Relaxed structures: Ta2Pt2Se5Te3

In Ta2Pt2Se5Te3, every Ta atom was replaced by V, Nb or Mo. Each began in the structure of Ta2Pt2Se5Te3, and the atoms and the lattice relaxed within its symmetry.

Ta2Pt2Se5Te3 (P3m1), relaxed in r2SCAN+rVV10:
{"group": "P3m1", "cell": {"a": 3.695, "c": 24.514}, "sites": [["Pt", "1a", 0, 0, 0.0058], ["Pt", "1a", 0, 0, 0.2514], ["Se", "1b", "1/3", "2/3", 0.3053], ["Se", "1b", "1/3", "2/3", 0.5504], ["Se", "1c", "2/3", "1/3", 0.1976], ["Se", "1c", "2/3", "1/3", 0.4244], ["Se", "1c", "2/3", "1/3", 0.9501], ["Ta", "1a", 0, 0, 0.4874], ["Ta", "1a", 0, 0, 0.7536], ["Te", "1b", "1/3", "2/3", 0.0675], ["Te", "1b", "1/3", "2/3", 0.8267], ["Te", "1c", "2/3", "1/3", 0.6799]]}

V2Pt2Se5Te3 (P3m1), spin-polarized, unstable to distortion according to a learned potential, relaxed in rVV10:
{"group": "P3m1", "cell": {"a": 3.789, "c": 22.952}, "sites": [["Pt", "1a", 0, 0, 0.0044], ["Pt", "1a", 0, 0, 0.2551], ["Se", "1b", "1/3", "2/3", 0.3135], ["Se", "1b", "1/3", "2/3", 0.5497], ["Se", "1c", "2/3", "1/3", 0.197], ["Se", "1c", "2/3", "1/3", 0.4277], ["Se", "1c", "2/3", "1/3", 0.9441], ["Te", "1b", "1/3", "2/3", 0.071], ["Te", "1b", "1/3", "2/3", 0.8221], ["Te", "1c", "2/3", "1/3", 0.6771], ["V", "1a", 0, 0, 0.4887], ["V", "1a", 0, 0, 0.7497]]}

V2Pt2Se5Te3 (P3m1), spin-polarized, unstable to distortion according to a learned potential, relaxed in r2SCAN+rVV10:
{"group": "P3m1", "cell": {"a": 3.714, "c": 23.071}, "sites": [["Pt", "1a", 0, 0, 0.002], ["Pt", "1a", 0, 0, 0.2578], ["Se", "1b", "1/3", "2/3", 0.3145], ["Se", "1b", "1/3", "2/3", 0.5497], ["Se", "1c", "2/3", "1/3", 0.2011], ["Se", "1c", "2/3", "1/3", 0.429], ["Se", "1c", "2/3", "1/3", 0.9434], ["Te", "1b", "1/3", "2/3", 0.0671], ["Te", "1b", "1/3", "2/3", 0.8206], ["Te", "1c", "2/3", "1/3", 0.6766], ["V", "1a", 0, 0, 0.4893], ["V", "1a", 0, 0, 0.7489]]}

Nb2Pt2Se5Te3 (P3m1), relaxed in r2SCAN+rVV10:
{"group": "P3m1", "cell": {"a": 3.699, "c": 24.335}, "sites": [["Nb", "1a", 0, 0, 0.4874], ["Nb", "1a", 0, 0, 0.7537], ["Pt", "1a", 0, 0, 0.0052], ["Pt", "1a", 0, 0, 0.252], ["Se", "1b", "1/3", "2/3", 0.3061], ["Se", "1b", "1/3", "2/3", 0.5514], ["Se", "1c", "2/3", "1/3", 0.1979], ["Se", "1c", "2/3", "1/3", 0.4234], ["Se", "1c", "2/3", "1/3", 0.9492], ["Te", "1b", "1/3", "2/3", 0.0672], ["Te", "1b", "1/3", "2/3", 0.8278], ["Te", "1c", "2/3", "1/3", 0.6788]]}

Mo2Pt2Se5Te3 (P3m1), unstable to distortion according to a learned potential, relaxed in rVV10:
{"group": "P3m1", "cell": {"a": 3.73, "c": 23.808}, "sites": [["Mo", "1a", 0, 0, 0.4888], ["Mo", "1a", 0, 0, 0.7507], ["Pt", "1a", 0, 0, 0.0036], ["Pt", "1a", 0, 0, 0.2546], ["Se", "1b", "1/3", "2/3", 0.3121], ["Se", "1b", "1/3", "2/3", 0.5528], ["Se", "1c", "2/3", "1/3", 0.197], ["Se", "1c", "2/3", "1/3", 0.4249], ["Se", "1c", "2/3", "1/3", 0.9443], ["Te", "1b", "1/3", "2/3", 0.0699], ["Te", "1b", "1/3", "2/3", 0.8255], ["Te", "1c", "2/3", "1/3", 0.6759]]}

Mo2Pt2Se5Te3 (P3m1), unstable to distortion according to a learned potential, relaxed in r2SCAN+rVV10:
{"group": "P3m1", "cell": {"a": 3.641, "c": 24.388}, "sites": [["Mo", "1a", 0, 0, 0.4892], ["Mo", "1a", 0, 0, 0.7475], ["Pt", "1a", 0, 0, 0.0032], ["Pt", "1a", 0, 0, 0.258], ["Se", "1b", "1/3", "2/3", 0.3131], ["Se", "1b", "1/3", "2/3", 0.5513], ["Se", "1c", "2/3", "1/3", 0.2025], ["Se", "1c", "2/3", "1/3", 0.4274], ["Se", "1c", "2/3", "1/3", 0.9459], ["Te", "1b", "1/3", "2/3", 0.0667], ["Te", "1b", "1/3", "2/3", 0.8201], ["Te", "1c", "2/3", "1/3", 0.675]]}

V2Pt2Se5Te3 (P3m1), held on the lattice of Ta2Pt2Se5Te3, spin-polarized, relaxed in rVV10:
{"group": "P3m1", "cell": {"a": 3.77, "c": 24.228}, "sites": [["Pt", "1a", 0, 0, 0.0004], ["Pt", "1a", 0, 0, 0.2598], ["Se", "1b", "1/3", "2/3", 0.3156], ["Se", "1b", "1/3", "2/3", 0.5492], ["Se", "1c", "2/3", "1/3", 0.2037], ["Se", "1c", "2/3", "1/3", 0.432], ["Se", "1c", "2/3", "1/3", 0.9428], ["Te", "1b", "1/3", "2/3", 0.0647], ["Te", "1b", "1/3", "2/3", 0.8167], ["Te", "1c", "2/3", "1/3", 0.6774], ["V", "1a", 0, 0, 0.4905], ["V", "1a", 0, 0, 0.7471]]}

V2Pt2Se5Te3 (P3m1), held on the lattice of Ta2Pt2Se5Te3, spin-polarized, relaxed in r2SCAN+rVV10:
{"group": "P3m1", "cell": {"a": 3.695, "c": 24.507}, "sites": [["Pt", "1a", 0, 0, 0.2636], ["Pt", "1a", 0, 0, 0.9989], ["Se", "1b", "1/3", "2/3", 0.3174], ["Se", "1b", "1/3", "2/3", 0.5488], ["Se", "1c", "2/3", "1/3", 0.2093], ["Se", "1c", "2/3", "1/3", 0.4334], ["Se", "1c", "2/3", "1/3", 0.943], ["Te", "1b", "1/3", "2/3", 0.061], ["Te", "1b", "1/3", "2/3", 0.8133], ["Te", "1c", "2/3", "1/3", 0.6757], ["V", "1a", 0, 0, 0.491], ["V", "1a", 0, 0, 0.7446]]}
